Relaxed structures from a DFT study of Cr on In's site in In2O3 (Ia-3)

They can include metastable forms and reference structures, such as a clean host or a free molecule. Learned potentials proposed many of the starting structures, and made any amorphous part.

A periodic cell (CrIn31O48, charge +2, net moment 1 μB), relaxed in HSE06:
80
Lattice="0 0 -10.1568 0 10.1568 0 10.1568 0 0" pbc="T T T"
In 2.481 2.906 -10.147
In 2.581 7.971 -10.146
In 5.139 10.084 -10.139
O 6.482 3.721 -9.163
O 1.423 6.484 -9.165
O 8.816 8.818 -9.177
O 3.324 1.097 -8.847
O 9.176 1.421 -8.821
O 0.953 3.701 -8.821
O 6.041 6.491 -8.849
O 4.092 8.817 -8.775
O 6.376 0.975 -8.729
O 3.722 3.99 -8.718
O 8.806 6.054 -8.737
O 1.508 9.294 -8.589
In 5.103 2.529 -7.889
In 10.146 7.592 -7.936
Cr 2.779 -0.001 -7.62
In 2.198 5.078 -7.62
In 7.273 5.078 -7.62
In 7.972 10.156 -7.62
In 5.101 7.626 -7.352
In 10.144 2.564 -7.304
O 1.508 0.86 -6.65
O 4.091 1.338 -6.467
O 8.805 4.102 -6.504
O 3.722 6.164 -6.521
O 6.375 9.179 -6.511
O 6.042 3.665 -6.391
O 0.953 6.453 -6.419
O 9.176 8.734 -6.419
O 3.326 9.056 -6.392
O 8.816 1.337 -6.063
O 1.423 3.672 -6.076
O 6.482 6.434 -6.077
In 5.139 0.07 -5.102
In 2.58 2.183 -5.094
In 7.641 2.891 -5.073
In 5.087 5.109 -5.064
In 10.147 5.054 -5.069
In 2.48 7.251 -5.093
In 7.61 7.944 -5.069
In 0.013 10.128 -5.075
O 6.54 1.358 -4.102
O 3.666 3.747 -4.111
O 8.732 6.415 -4.106
O 1.459 8.804 -4.11
O 1.002 1.397 -3.782
O 4.08 6.541 -3.768
O 6.025 8.759 -3.765
O 3.766 0.959 -3.689
O 9.192 3.646 -3.74
O 6.418 4.111 -3.652
O 1.33 6.041 -3.658
O 8.827 9.17 -3.655
In 5.09 2.548 -2.874
In 0.006 7.614 -2.865
In 2.234 0 -2.542
In 7.293 0 -2.542
In 2.873 5.078 -2.542
In 7.961 5.077 -2.541
In 0.005 2.541 -2.218
In 5.09 7.608 -2.209
O 8.827 0.985 -1.427
O 1.329 4.114 -1.425
O 6.418 6.044 -1.432
O 3.766 9.197 -1.395
O 6.025 1.396 -1.318
O 4.081 3.614 -1.316
O 9.192 6.51 -1.343
O 1.003 8.758 -1.3
O 1.459 1.352 -0.972
O 8.732 3.741 -0.976
O 3.666 6.408 -0.973
O 6.54 8.797 -0.982
In 0.013 0.028 -0.008
In 7.61 2.212 -0.015
In 5.087 5.046 -0.02
In 10.147 5.101 -0.014
In 7.641 7.264 -0.01

A periodic cell (CrIn31O48, charge +1, net moment 2 μB), relaxed in HSE06:
80
Lattice="0 0 -10.1568 0 10.1568 0 10.1568 0 0" pbc="T T T"
In 0.027 0.024 -10.146
In 2.515 2.868 -10.13
In 2.563 7.985 -10.135
In 5.078 10.152 -10.135
O 6.483 3.728 -9.175
O 1.421 6.467 -9.172
O 8.801 8.819 -9.182
O 3.494 1.193 -8.991
O 9.187 1.423 -8.819
O 0.963 3.683 -8.818
O 6.027 6.515 -8.833
O 6.407 0.977 -8.733
O 3.728 4.053 -8.729
O 8.804 6.059 -8.733
O 4.055 8.848 -8.737
O 1.485 9.286 -8.617
In 5.07 2.52 -7.932
In 0.011 7.619 -7.946
In 7.972 -0.001 -7.621
In 2.197 5.077 -7.619
In 7.265 5.077 -7.62
Cr 2.855 10.153 -7.622
In 0.015 2.534 -7.293
In 5.072 7.635 -7.308
O 1.482 0.872 -6.619
O 4.056 1.306 -6.503
O 8.806 4.095 -6.507
O 3.729 6.104 -6.511
O 6.407 9.178 -6.506
O 6.027 3.639 -6.407
O 0.963 6.474 -6.422
O 9.186 8.733 -6.421
O 3.492 8.963 -6.252
O 8.8 1.337 -6.058
O 1.421 3.69 -6.066
O 6.484 6.426 -6.064
In 5.079 0.005 -5.105
In 2.564 2.17 -5.106
In 7.628 2.877 -5.081
In 5.077 5.092 -5.073
In 10.151 5.061 -5.076
In 2.515 7.287 -5.109
In 7.614 7.95 -5.072
In 0.029 10.132 -5.094
O 6.505 1.34 -4.122
O 3.656 3.733 -4.12
O 8.734 6.415 -4.109
O 1.444 8.807 -4.099
O 0.988 1.407 -3.775
O 4.086 6.53 -3.757
O 6.028 8.741 -3.752
O 3.748 0.96 -3.684
O 9.186 3.648 -3.739
O 6.418 4.107 -3.658
O 1.336 6.049 -3.666
O 8.821 9.179 -3.66
In 5.08 2.542 -2.887
In 0.003 7.617 -2.87
In 2.214 -0.001 -2.542
In 2.871 5.077 -2.542
In 7.957 5.078 -2.542
In 7.278 10.156 -2.541
In 0.004 2.539 -2.213
In 5.081 7.614 -2.197
O 8.821 0.977 -1.424
O 1.337 4.107 -1.416
O 6.418 6.049 -1.425
O 3.749 9.195 -1.4
O 6.028 1.414 -1.332
O 4.085 3.625 -1.326
O 9.187 6.507 -1.344
O 0.987 8.749 -1.306
O 1.444 1.347 -0.983
O 8.733 3.74 -0.975
O 3.656 6.422 -0.964
O 6.505 8.815 -0.96
In 7.615 2.205 -0.01
In 5.078 5.062 -0.01
In 10.15 5.094 -0.007
In 7.628 7.279 -0.003

A periodic cell (CrIn31O48, net moment 3 μB), relaxed in HSE06:
80
Lattice="0 0 -10.1568 0 10.1568 0 10.1568 0 0" pbc="T T T"
In 0.042 0.012 -10.128
In 5.058 0.023 -10.14
In 2.527 2.87 -10.144
In 7.621 7.284 -10.149
In 2.557 7.995 -10.12
O 6.49 3.733 -9.183
O 1.427 6.439 -9.18
O 8.775 8.819 -9.182
O 3.542 1.293 -9.115
O 9.19 1.421 -8.814
O 0.963 3.669 -8.816
O 6.027 6.519 -8.817
O 6.42 0.979 -8.738
O 3.733 4.092 -8.734
O 8.807 6.061 -8.73
O 4.083 8.857 -8.73
O 1.444 9.235 -8.664
In 5.053 2.515 -7.959
In 0.035 7.637 -7.957
In 2.193 5.074 -7.618
In 7.267 5.074 -7.618
Cr 2.918 10.152 -7.619
In 7.964 10.152 -7.618
In 0.035 2.511 -7.279
In 5.054 7.633 -7.277
O 1.444 0.913 -6.571
O 4.083 1.29 -6.506
O 8.808 4.088 -6.507
O 3.733 6.055 -6.503
O 6.42 9.17 -6.498
O 6.027 3.629 -6.419
O 0.964 6.479 -6.42
O 9.19 8.727 -6.423
O 8.775 1.329 -6.055
O 1.426 3.709 -6.056
O 6.49 6.415 -6.053
O 3.542 8.854 -6.123
In 2.557 2.153 -5.118
In 7.621 2.865 -5.087
In 5.075 5.074 -5.078
In 10.152 5.061 -5.081
In 2.527 7.278 -5.092
In 7.62 7.951 -5.076
In 0.042 10.136 -5.109
In 5.058 10.125 -5.096
O 6.494 1.328 -4.123
O 3.654 3.715 -4.126
O 8.734 6.412 -4.106
O 1.422 8.801 -4.085
O 0.979 1.412 -3.764
O 3.739 0.954 -3.675
O 9.181 3.646 -3.739
O 6.42 4.1 -3.66
O 1.338 6.042 -3.661
O 4.098 6.5 -3.736
O 6.037 8.725 -3.738
O 8.817 9.182 -3.665
In 5.075 2.533 -2.894
In 10.155 7.618 -2.87
In 2.877 5.074 -2.54
In 7.956 5.074 -2.54
In 2.196 10.152 -2.54
In 7.277 10.152 -2.539
In 10.156 2.53 -2.21
In 5.076 7.616 -2.186
O 8.817 0.966 -1.415
O 1.338 4.106 -1.418
O 6.421 6.048 -1.418
O 3.739 9.194 -1.405
O 6.037 1.422 -1.342
O 4.098 3.649 -1.344
O 9.181 6.502 -1.341
O 0.979 8.736 -1.316
O 1.422 1.347 -0.994
O 8.734 3.737 -0.974
O 3.655 6.434 -0.954
O 6.494 8.819 -0.956
In 7.62 2.197 -0.004
In 5.075 5.074 -0.001
In 10.152 5.087 0.001

A periodic cell (CrIn31O48, charge +1, net moment 2 μB), relaxed in DD-RSH-CAM:
80
Lattice="0 0 -10.1568 0 10.1568 0 10.1568 0 0" pbc="T T T"
In 0.028 0.025 -10.146
In 2.511 2.871 -10.132
In 2.561 7.987 -10.137
In 5.08 10.149 -10.136
O 6.477 3.725 -9.174
O 1.415 6.472 -9.171
O 8.809 8.815 -9.18
O 3.503 1.196 -8.987
O 9.185 1.417 -8.815
O 0.965 3.69 -8.814
O 6.03 6.51 -8.828
O 6.409 0.978 -8.739
O 3.723 4.049 -8.736
O 8.8 6.061 -8.739
O 4.054 8.855 -8.733
O 1.497 9.286 -8.619
In 5.071 2.521 -7.934
In 0.011 7.618 -7.946
In 7.975 -0.001 -7.621
In 2.194 5.077 -7.619
In 7.264 5.077 -7.62
Cr 2.864 10.154 -7.621
In 0.015 2.536 -7.294
In 5.072 7.634 -7.306
O 1.494 0.872 -6.617
O 4.055 1.3 -6.507
O 8.801 4.093 -6.501
O 3.723 6.108 -6.505
O 6.409 9.177 -6.501
O 6.029 3.645 -6.412
O 0.965 6.466 -6.426
O 9.184 8.739 -6.425
O 3.5 8.96 -6.256
O 8.808 1.341 -6.06
O 1.415 3.684 -6.068
O 6.478 6.429 -6.066
In 5.081 0.007 -5.104
In 2.561 2.168 -5.105
In 7.629 2.879 -5.08
In 5.077 5.091 -5.074
In 10.15 5.061 -5.076
In 2.511 7.284 -5.107
In 7.614 7.951 -5.073
In 0.029 10.131 -5.095
O 6.5 1.346 -4.119
O 3.662 3.728 -4.118
O 8.738 6.419 -4.107
O 1.436 8.802 -4.097
O 0.989 1.4 -3.772
O 4.084 6.523 -3.754
O 3.744 0.962 -3.692
O 9.184 3.655 -3.735
O 6.421 4.105 -3.664
O 1.339 6.049 -3.671
O 6.03 8.748 -3.748
O 8.816 9.177 -3.667
In 5.079 2.542 -2.888
In 0.002 7.616 -2.872
In 2.211 -0.001 -2.542
In 7.277 -0.001 -2.541
In 2.872 5.077 -2.542
In 7.958 5.078 -2.542
In 0.003 2.54 -2.211
In 5.08 7.614 -2.196
O 8.816 0.98 -1.417
O 1.339 4.107 -1.411
O 6.421 6.051 -1.419
O 3.744 9.194 -1.392
O 6.03 1.408 -1.336
O 4.083 3.633 -1.329
O 9.184 6.501 -1.348
O 0.988 8.756 -1.309
O 1.436 1.352 -0.985
O 8.738 3.736 -0.977
O 3.663 6.427 -0.966
O 6.499 8.809 -0.963
In 7.615 2.204 -0.009
In 5.077 5.064 -0.009
In 10.149 5.093 -0.007
In 7.629 7.276 -0.003

A periodic cell (CrIn31O48, net moment 3 μB), relaxed in DD-RSH-CAM:
80
Lattice="0 0 -10.1568 0 10.1568 0 10.1568 0 0" pbc="T T T"
In 7.622 7.28 -10.15
In 0.039 0.01 -10.13
In 5.06 0.019 -10.14
In 2.526 2.871 -10.144
In 2.555 7.997 -10.12
O 6.484 3.73 -9.181
O 1.42 6.444 -9.177
O 8.78 8.814 -9.179
O 3.553 1.3 -9.116
O 9.188 1.414 -8.811
O 0.966 3.675 -8.812
O 6.03 6.512 -8.813
O 6.423 0.98 -8.744
O 3.729 4.09 -8.74
O 8.803 6.06 -8.739
O 4.084 8.86 -8.728
O 1.445 9.23 -8.672
In 5.055 2.516 -7.96
In 0.032 7.635 -7.957
In 2.191 5.074 -7.618
In 7.265 5.075 -7.618
Cr 2.92 10.152 -7.619
In 7.966 10.152 -7.618
In 0.033 2.513 -7.279
In 5.056 7.632 -7.276
O 1.445 0.917 -6.564
O 4.085 1.287 -6.508
O 8.803 4.088 -6.499
O 3.729 6.058 -6.497
O 6.423 9.169 -6.491
O 6.03 3.636 -6.423
O 0.966 6.473 -6.424
O 9.188 8.734 -6.426
O 8.78 1.335 -6.057
O 1.419 3.704 -6.059
O 6.484 6.418 -6.054
O 3.553 8.848 -6.121
In 2.555 2.151 -5.117
In 7.621 2.868 -5.086
In 5.075 5.074 -5.079
In 10.153 5.062 -5.08
In 2.527 7.277 -5.092
In 7.62 7.953 -5.076
In 0.039 10.138 -5.107
In 5.06 10.129 -5.097
O 6.49 1.335 -4.12
O 3.662 3.71 -4.125
O 8.739 6.416 -4.104
O 1.414 8.798 -4.085
O 0.98 1.405 -3.759
O 3.735 0.956 -3.682
O 9.18 3.653 -3.734
O 6.424 4.099 -3.666
O 1.342 6.044 -3.667
O 4.096 6.493 -3.731
O 6.038 8.732 -3.734
O 8.811 9.178 -3.669
In 5.076 2.533 -2.896
In 10.155 7.617 -2.873
In 2.878 5.074 -2.54
In 7.958 5.074 -2.54
In 2.194 10.153 -2.54
In 7.274 10.152 -2.54
In -0.001 2.531 -2.207
In 5.076 7.616 -2.184
O 8.811 0.97 -1.411
O 1.343 4.104 -1.412
O 6.424 6.05 -1.413
O 3.735 9.192 -1.398
O 6.038 1.415 -1.345
O 4.097 3.655 -1.348
O 9.181 6.495 -1.345
O 0.98 8.743 -1.321
O 1.415 1.35 -0.995
O 8.739 3.732 -0.976
O 3.662 6.438 -0.955
O 6.489 8.813 -0.959
In 7.62 2.195 -0.004
In 5.075 5.074 -0.001
In 10.153 5.086 0.001

A periodic cell (CrIn31O48, charge +3), relaxed in HSE06:
80
Lattice="0 0 -10.1568 0 10.1568 0 10.1568 0 0" pbc="T T T"
In 5.168 10.015 -10.146
O 6.483 3.694 -9.15
O 1.416 6.501 -9.162
O 8.827 8.803 -9.173
O 6.075 6.445 -8.861
O 4.13 8.634 -8.928
O 9.17 1.407 -8.832
O 0.953 3.715 -8.826
O 3.284 1.001 -8.722
O 6.342 0.958 -8.717
O 3.717 3.953 -8.713
O 8.807 6.028 -8.743
O 1.466 9.274 -8.524
In 10.085 7.529 -7.907
In 5.12 2.543 -7.842
Cr 2.556 0 -7.619
In 7.964 -0.001 -7.62
In 2.213 5.078 -7.62
In 7.268 5.077 -7.62
In 5.12 7.612 -7.399
In 10.085 2.627 -7.333
O 1.466 0.883 -6.712
O 8.807 4.128 -6.497
O 3.717 6.202 -6.528
O 3.284 9.154 -6.517
O 6.342 9.197 -6.523
O 6.075 3.709 -6.378
O 0.953 6.441 -6.414
O 9.169 8.749 -6.408
O 4.128 1.519 -6.314
O 8.827 1.353 -6.066
O 1.417 3.655 -6.078
O 6.484 6.461 -6.089
In 5.168 0.14 -5.094
In 7.647 2.914 -5.059
In 5.112 5.14 -5.056
In 10.15 5.054 -5.057
In 2.472 7.225 -5.071
In 7.594 7.946 -5.065
In 2.615 2.273 -5.017
In 10.108 10.141 -5.008
O 6.579 1.378 -4.079
O 3.69 3.807 -4.074
O 8.733 6.419 -4.11
O 1.471 8.822 -4.141
O 1.02 1.405 -3.789
O 4.088 6.57 -3.788
O 6.026 8.785 -3.784
O 9.206 3.649 -3.738
O 3.785 0.991 -3.645
O 6.425 4.12 -3.641
O 1.33 6.044 -3.646
O 8.825 9.159 -3.626
In 0.008 7.607 -2.867
In 5.118 2.558 -2.845
In 2.262 -0.001 -2.541
In 7.281 -0.001 -2.542
In 2.883 5.078 -2.542
In 7.972 5.078 -2.542
In 0.008 2.548 -2.216
In 5.118 7.598 -2.238
O 8.825 0.997 -1.457
O 1.33 4.111 -1.437
O 6.426 6.035 -1.442
O 3.785 9.165 -1.439
O 6.026 1.37 -1.299
O 4.088 3.586 -1.296
O 9.206 6.507 -1.345
O 1.02 8.751 -1.294
O 8.733 3.736 -0.974
O 3.69 6.348 -1.01
O 6.578 8.777 -1.004
O 1.471 1.333 -0.941
In 10.108 0.015 -0.075
In 2.616 7.883 -0.066
In 7.594 2.209 -0.019
In 2.472 2.93 -0.012
In 5.112 5.015 -0.028
In 10.15 5.101 -0.026
In 7.647 7.241 -0.024

A periodic cell (CrIn31O48, charge +2, net moment 1 μB), relaxed in HSE06:
80
Lattice="0 0 -10.1568 0 10.1568 0 10.1568 0 0" pbc="T T T"
In 5.157 10.074 -10.153
In 2.581 7.968 -10.145
O 6.488 3.727 -9.16
O 1.429 6.471 -9.168
O 8.806 8.822 -9.178
O 3.265 1.092 -8.822
O 9.171 1.422 -8.82
O 0.95 3.699 -8.822
O 6.033 6.501 -8.848
O 4.085 8.837 -8.777
O 6.364 0.98 -8.733
O 3.723 3.975 -8.724
O 8.807 6.06 -8.736
O 1.486 9.264 -8.573
In 5.113 2.539 -7.88
In 10.154 7.6 -7.934
Cr 2.775 0.005 -7.622
In 7.971 -0.001 -7.618
In 2.2 5.072 -7.62
In 7.273 5.092 -7.616
In 10.137 2.567 -7.305
In 5.088 7.636 -7.343
O 1.506 0.836 -6.622
O 4.086 1.341 -6.475
O 8.805 4.107 -6.504
O 3.726 6.144 -6.526
O 6.387 9.184 -6.517
O 6.047 3.669 -6.385
O 0.959 6.455 -6.421
O 9.18 8.735 -6.416
O 3.38 9.031 -6.358
O 8.816 1.342 -6.062
O 1.419 3.665 -6.078
O 6.48 6.442 -6.075
In 5.114 0.047 -5.109
In 2.58 2.185 -5.091
In 7.64 2.89 -5.07
In 5.088 5.112 -5.064
In 10.15 5.058 -5.07
In 2.493 7.269 -5.105
In 7.613 7.946 -5.071
In 0.015 10.128 -5.073
O 6.529 1.353 -4.113
O 3.665 3.749 -4.114
O 8.734 6.416 -4.107
O 1.459 8.807 -4.104
O 1.001 1.4 -3.775
O 4.081 6.544 -3.772
O 6.024 8.754 -3.769
O 3.762 0.96 -3.686
O 9.194 3.647 -3.741
O 1.334 6.047 -3.665
O 8.829 9.173 -3.654
O 6.418 4.111 -3.649
In 5.088 2.545 -2.881
In 0.01 7.616 -2.867
In 7.292 0.004 -2.554
In 2.874 5.082 -2.548
In 7.963 5.08 -2.544
In 2.235 10.156 -2.539
In 0.004 2.54 -2.218
In 5.094 7.603 -2.215
O 8.828 0.984 -1.428
O 1.327 4.116 -1.432
O 6.421 6.043 -1.431
O 3.771 9.195 -1.397
O 6.026 1.398 -1.322
O 4.08 3.615 -1.32
O 9.196 6.512 -1.346
O 1.005 8.757 -1.297
O 1.466 1.346 -0.962
O 8.732 3.743 -0.977
O 3.668 6.407 -0.973
O 6.549 8.794 -0.993
In 0.013 0.025 -0.003
In 7.61 2.215 -0.018
In 2.476 2.916 -0.001
In 5.089 5.046 -0.02
In 10.146 5.104 -0.015
In 7.643 7.264 -0.009

A periodic cell (CrIn31O48, charge +3), relaxed in DD-RSH-CAM:
80
Lattice="0 0 -10.1568 0 10.1568 0 10.1568 0 0" pbc="T T T"
In 5.183 9.996 -10.153
O 1.406 6.511 -9.16
O 8.843 8.802 -9.171
O 6.474 3.691 -9.149
O 4.168 8.593 -8.967
O 6.083 6.432 -8.858
O 9.165 1.409 -8.83
O 0.943 3.731 -8.825
O 3.296 0.972 -8.674
O 6.349 0.957 -8.726
O 3.704 3.946 -8.719
O 8.799 6.03 -8.749
O 1.498 9.279 -8.516
In 10.074 7.517 -7.905
In 5.122 2.546 -7.834
Cr 2.539 0.001 -7.618
In 7.97 0 -7.62
In 2.203 5.078 -7.62
In 7.264 5.077 -7.62
In 5.122 7.608 -7.407
In 10.074 2.639 -7.335
O 1.498 0.879 -6.72
O 3.297 9.183 -6.565
O 8.799 4.126 -6.49
O 3.704 6.209 -6.521
O 6.348 9.197 -6.515
O 6.082 3.722 -6.382
O 0.944 6.425 -6.415
O 9.165 8.747 -6.409
O 4.165 1.559 -6.276
O 8.843 1.354 -6.068
O 1.406 3.645 -6.08
O 6.475 6.463 -6.091
In 5.183 0.159 -5.088
In 7.646 2.92 -5.056
In 5.113 5.138 -5.055
In 10.141 5.051 -5.055
In 2.456 7.199 -5.062
In 7.587 7.945 -5.065
In 2.623 2.276 -5.013
In 10.099 10.133 -4.998
O 6.582 1.388 -4.072
O 3.695 3.806 -4.067
O 8.734 6.422 -4.106
O 1.456 8.802 -4.138
O 1.023 1.39 -3.788
O 4.084 6.556 -3.783
O 6.032 8.793 -3.779
O 9.202 3.653 -3.734
O 3.784 0.998 -3.638
O 6.428 4.119 -3.644
O 1.327 6.034 -3.648
O 8.818 9.155 -3.629
In 0.004 7.605 -2.867
In 5.116 2.559 -2.841
In 2.263 -0.001 -2.542
In 7.281 -0.001 -2.542
In 2.887 5.078 -2.542
In 7.967 5.078 -2.542
In 0.003 2.55 -2.216
In 5.116 7.596 -2.242
O 8.818 1 -1.454
O 1.327 4.121 -1.435
O 6.428 6.037 -1.439
O 3.784 9.158 -1.446
O 6.032 1.362 -1.305
O 4.084 3.599 -1.3
O 9.202 6.503 -1.35
O 1.023 8.765 -1.295
O 8.734 3.734 -0.978
O 3.696 6.349 -1.017
O 6.582 8.767 -1.011
O 1.456 1.353 -0.945
In 10.099 0.023 -0.085
In 2.624 7.879 -0.07
In 7.587 2.21 -0.018
In 2.456 2.957 -0.022
In 5.113 5.017 -0.029
In 10.142 5.105 -0.028
In 7.646 7.236 -0.028

A periodic cell (CrIn31O48, charge +2, net moment 1 μB), relaxed in DD-RSH-CAM:
80
Lattice="0 0 -10.1568 0 10.1568 0 10.1568 0 0" pbc="T T T"
In 0.012 0.03 -10.156
In 2.573 7.976 -10.136
O 6.503 3.743 -9.169
O 1.425 6.471 -9.169
O 8.809 8.827 -9.178
O 3.228 1.153 -8.856
O 6.363 0.991 -8.753
O 9.167 1.422 -8.815
O 0.943 3.721 -8.822
O 6.032 6.511 -8.837
O 4.066 8.866 -8.76
O 3.727 3.972 -8.744
O 8.806 6.077 -8.739
O 1.478 9.245 -8.552
In 5.162 2.583 -7.896
In 0.007 7.614 -7.931
In 7.981 -0.001 -7.615
In 2.195 5.072 -7.618
In 7.281 5.112 -7.61
Cr 2.774 10.063 -7.523
In 10.131 2.568 -7.306
In 5.076 7.63 -7.32
O 4.039 1.314 -6.609
O 1.494 0.794 -6.54
O 8.8 4.11 -6.499
O 3.724 6.102 -6.52
O 6.397 9.191 -6.517
O 6.061 3.672 -6.389
O 0.965 6.453 -6.421
O 9.171 8.737 -6.416
O 3.502 8.939 -6.24
O 8.816 1.348 -6.061
O 1.402 3.658 -6.087
O 6.474 6.445 -6.068
In 5.097 0.014 -5.119
In 2.546 2.171 -5.106
In 7.644 2.889 -5.064
In 5.086 5.101 -5.069
In 10.147 5.066 -5.073
In 2.498 7.257 -5.096
In 7.618 7.95 -5.072
In 0.018 10.123 -5.071
O 6.502 1.354 -4.133
O 3.664 3.727 -4.13
O 8.741 6.424 -4.104
O 1.442 8.79 -4.081
O 4.087 6.52 -3.764
O 6.036 8.752 -3.759
O 3.749 0.96 -3.738
O 0.994 1.394 -3.744
O 9.189 3.658 -3.739
O 6.422 4.107 -3.658
O 1.339 6.041 -3.673
O 8.823 9.178 -3.659
In 5.081 2.542 -2.898
In 0.011 7.618 -2.868
In 7.291 0.008 -2.567
In 2.879 5.085 -2.562
In 2.23 0 -2.539
In 7.964 5.085 -2.549
In 10.155 2.545 -2.217
In 5.095 7.6 -2.218
O 8.827 0.991 -1.423
O 1.321 4.132 -1.44
O 6.429 6.047 -1.425
O 3.773 9.203 -1.387
O 6.033 1.39 -1.343
O 4.082 3.642 -1.341
O 9.192 6.512 -1.35
O 1.007 8.771 -1.289
O 8.739 3.745 -0.983
O 3.674 6.423 -0.976
O 6.551 8.785 -0.997
O 1.478 1.355 -0.942
In 7.616 2.217 -0.029
In 2.455 2.978 -0.029
In 5.094 5.064 -0.024
In 10.138 5.117 -0.014
In 7.647 7.267 -0.009
In 5.189 10.051 -0.006
